Relaxed structures: MnPt5

In MnPt5, a fraction x of the Pt atoms was replaced by Pd. Every composition used one cell of 6 atoms with 5 of these sites, and the atoms and the lattice relaxed.

MnPt5 (C2/m), spin-polarized, not the ground state, relaxed in r2SCAN+rVV10:
{"group": "C2/m", "cell": {"a": 4.778, "b": 8.363, "c": 4.771, "beta": 109.6}, "sites": [["Mn", "2a", 0, 0, 0], ["Pt", "2d", 0, 0.5, 0.5], ["Pt", "4g", 0, 0.335, 0], ["Pt", "4h", 0, 0.1661, 0.5]]}

MnPt5 (C2/m), spin-polarized, not the ground state, relaxed in HSE06 (doubtful):
{"group": "C2/m", "cell": {"a": 4.8, "b": 8.418, "c": 4.795, "beta": 109.6}, "sites": [["Mn", "2a", 0, 0, 0], ["Pt", "2d", 0, 0.5, 0.5], ["Pt", "4g", 0, 0.3357, 0], ["Pt", "4h", 0, 0.1675, 0.5]]}

MnPdPt4 (C2/m), spin-polarized, not the ground state, relaxed in PBEsol:
{"group": "C2/m", "cell": {"a": 4.745, "b": 8.302, "c": 4.738, "beta": 109.59}, "sites": [["Mn", "2a", 0, 0, 0], ["Pd", "2d", 0, 0.5, 0.5], ["Pt", "4g", 0, 0.3344, 0], ["Pt", "4h", 0, 0.165, 0.5]]}

MnPdPt4 (C2/m), spin-polarized, not the ground state, relaxed in r2SCAN+rVV10:
{"group": "C2/m", "cell": {"a": 4.773, "b": 8.36, "c": 4.77, "beta": 109.95}, "sites": [["Mn", "2a", 0, 0, 0], ["Pd", "2d", 0, 0.5, 0.5], ["Pt", "4g", 0, 0.3348, 0], ["Pt", "4h", 0, 0.166, 0.5]]}

MnPdPt4 (C2/m), spin-polarized, not the ground state, relaxed in HSE06 (doubtful):
{"group": "C2/m", "cell": {"a": 4.803, "b": 8.394, "c": 4.808, "beta": 110.08}, "sites": [["Mn", "2a", 0, 0, 0], ["Pd", "2d", 0, 0.5, 0.5], ["Pt", "4g", 0, 0.3351, 0], ["Pt", "4h", 0, 0.1675, 0.5]]}

MnPd3Pt2 (C2), spin-polarized, not the ground state, relaxed in PBEsol:
{"group": "C2", "cell": {"a": 4.73, "b": 8.237, "c": 4.736, "beta": 109.12}, "sites": [["Mn", "2a", 0, 0.9988, 0], ["Pd", "2a", 0, 0.3344, 0], ["Pd", "2a", 0, 0.6659, 0], ["Pd", "2b", 0, 0.1657, 0.5], ["Pt", "2b", 0, 0.5006, 0.5], ["Pt", "2b", 0, 0.8346, 0.5]]}

MnPd3Pt2 (C2), spin-polarized, not the ground state, relaxed in r2SCAN+rVV10:
{"group": "C2", "cell": {"a": 4.755, "b": 8.287, "c": 4.77, "beta": 109.24}, "sites": [["Mn", "2a", 0, 0.999, 0], ["Pd", "2a", 0, 0.3347, 0], ["Pd", "2a", 0, 0.6656, 0], ["Pd", "2b", 0, 0.1664, 0.5], ["Pt", "2b", 0, 0.5005, 0.5], ["Pt", "2b", 0, 0.8338, 0.5]]}

MnPd3Pt2 (C2), spin-polarized, not the ground state, relaxed in HSE06:
{"group": "C2", "cell": {"a": 4.777, "b": 8.332, "c": 4.814, "beta": 109.36}, "sites": [["Mn", "2a", 0, 0.9997, 0], ["Pd", "2a", 0, 0.3356, 0], ["Pd", "2a", 0, 0.6657, 0], ["Pd", "2b", 0, 0.1661, 0.5], ["Pt", "2b", 0, 0.5, 0.5], ["Pt", "2b", 0, 0.8329, 0.5]]}

MnPd4Pt (C2/m), spin-polarized, not the ground state, relaxed in r2SCAN+rVV10:
{"group": "C2/m", "cell": {"a": 4.756, "b": 8.302, "c": 4.748, "beta": 109.22}, "sites": [["Mn", "2a", 0, 0, 0], ["Pd", "4g", 0, 0.335, 0], ["Pd", "4h", 0, 0.1664, 0.5], ["Pt", "2d", 0, 0.5, 0.5]]}

MnPd4Pt (C2/m), spin-polarized, not the ground state, relaxed in HSE06:
{"group": "C2/m", "cell": {"a": 4.779, "b": 8.352, "c": 4.794, "beta": 109.2}, "sites": [["Mn", "2a", 0, 0, 0], ["Pd", "4g", 0, 0.3354, 0], ["Pd", "4h", 0, 0.1665, 0.5], ["Pt", "2d", 0, 0.5, 0.5]]}

MnPd5 (C2/m), spin-polarized, not the ground state, relaxed in PBEsol:
{"group": "C2/m", "cell": {"a": 4.723, "b": 8.243, "c": 4.711, "beta": 109.19}, "sites": [["Mn", "2a", 0, 0, 0], ["Pd", "2d", 0, 0.5, 0.5], ["Pd", "4g", 0, 0.3341, 0], ["Pd", "4h", 0, 0.1655, 0.5]]}

MnPd5 (C2/m), spin-polarized, not the ground state, relaxed in r2SCAN+rVV10:
{"group": "C2/m", "cell": {"a": 4.756, "b": 8.292, "c": 4.751, "beta": 109.45}, "sites": [["Mn", "2a", 0, 0, 0], ["Pd", "2d", 0, 0.5, 0.5], ["Pd", "4g", 0, 0.3343, 0], ["Pd", "4h", 0, 0.1661, 0.5]]}

MnPd5 (C2/m), spin-polarized, not the ground state, relaxed in HSE06:
{"group": "C2/m", "cell": {"a": 4.789, "b": 8.377, "c": 4.792, "beta": 109.65}, "sites": [["Mn", "2a", 0, 0, 0], ["Pd", "2d", 0, 0.5, 0.5], ["Pd", "4g", 0, 0.3348, 0], ["Pd", "4h", 0, 0.1661, 0.5]]}
